Crystal record: Ni3AuBi8 (R-3)

The starting structure is a calculated one, made by putting other elements into a structure from the Materials Project or the Crystallography Open Database and relaxing it with the learned potential PET-OMat.

How was it computed?
The geometry is from r2SCAN (our DFT code, 500 eV cutoff) under symmetry constraints. Single-point runs followed with the hybrid HSE06 (our DFT code). Values from PBEsol (our DFT code) follow a separate relaxation.

Computing times, on virtual CPUs of a shared Intel Xeon server
Method | k-points | One run
r2SCAN (our DFT code) | 5×5×5 | 2.4 min on 1 CPU
r2SCAN (VASP) | 5×5×5 | not given
PBEsol (our DFT code) | 5×5×5 | 78 s on 1 CPU
r2SCAN (our DFT code, second run) | 5×5×5 | 71 s on 1 CPU
HSE06 (our DFT code) | 5×5×5 | 1.8 min on 8 CPUs
HISS (our DFT code) | 5×5×5 | 2.4 min on 8 CPUs
One run is the wall time to compute the 12-atom cell from scratch, at fixed geometry with those k-points, plus any analysis of its bands, orbitals and charges, which differs between methods.

The properties listed below are for a state with no moment on Ni. HSE06 tends to make a metal's bands too wide and its moments too large, so a GGA is often nearer to measurement. The density of states is a broadened average over interpolated bands, and can be 20% or more from the value at the Fermi level itself.

Where are the atoms?
The crystal is trigonal (R-3). Its primitive cell in POSCAR format:
Ni3AuBi8
1.0
4.7341 2.7333 3.7778
-4.7341 2.7333 3.7778
0 -5.4665 3.7778
Ni Au Bi
3 1 8
Direct
0 0 0.5
0.5 0 0
0 0.5 0
0.5 0.5 0.5
0.1365 0.1365 0.1365
0.8635 0.8635 0.8635
0.639 0.8872 0.3555
0.361 0.1128 0.6445
0.3555 0.639 0.8872
0.6445 0.361 0.1128
0.8872 0.3555 0.639
0.1128 0.6445 0.361

What does the calculation predict?
Property | r2SCAN | HSE06 | PBEsol
Formation energy (eV/atom) | 0.043 | n/a | −0.017
Volume per atom (Å³) | 24.44 | n/a | 23.77
Bulk modulus (GPa) | n/a | n/a | 81
Density of states within 0.4 eV of E_F (states/eV per atom) | 0.46 | 0.38 | 0.48
Highest phonon at Γ (cm⁻¹) | n/a | n/a | 201

It has no band gap in r2SCAN, and the states at the Fermi level are mainly Bi p and Ni d. It has none in HSE06 or HISS either.

What is known of its stability?
At 0 K, PBEsol finds no imaginary vibration at the zone centre. In r2SCAN it is unstable against its elements.